Relaxed structures: Sr2Mn2O5

The crystal structure of Sr2Mn2O5 was changed from Pbam to P4/mmm or Cmmm. The composition was held, and the atoms and the lattice relaxed within each structure's symmetry.

Sr2Mn2O5 (Pbam), spin-polarized, not the ground state, relaxed in PBEsol (VASP):
{"group": "Pbam", "cell": {"a": 5.486, "b": 10.8, "c": 3.775}, "sites": [["Mn", "4h", 0.241, 0.8761, 0.5], ["O", "2d", 0, 0.5, 0.5], ["O", "4g", 0.2023, 0.8987, 0], ["O", "4h", 0.0262, 0.2343, 0.5], ["Sr", "4g", 0.2168, 0.6331, 0]]}

Sr2Mn2O5 (P4/mmm), started as P4/mmm, spin-polarized, not the ground state, relaxed in PBEsol (VASP):
{"group": "P4/mmm", "cell": {"a": 5.43, "c": 3.717}, "sites": [["Mn", "1a", 0, 0, 0], ["Mn", "1c", 0.5, 0.5, 0], ["O", "1b", 0, 0, 0.5], ["O", "4j", 0.2548, 0.2548, 0], ["Sr", "2e", 0, 0.5, 0.5]]}
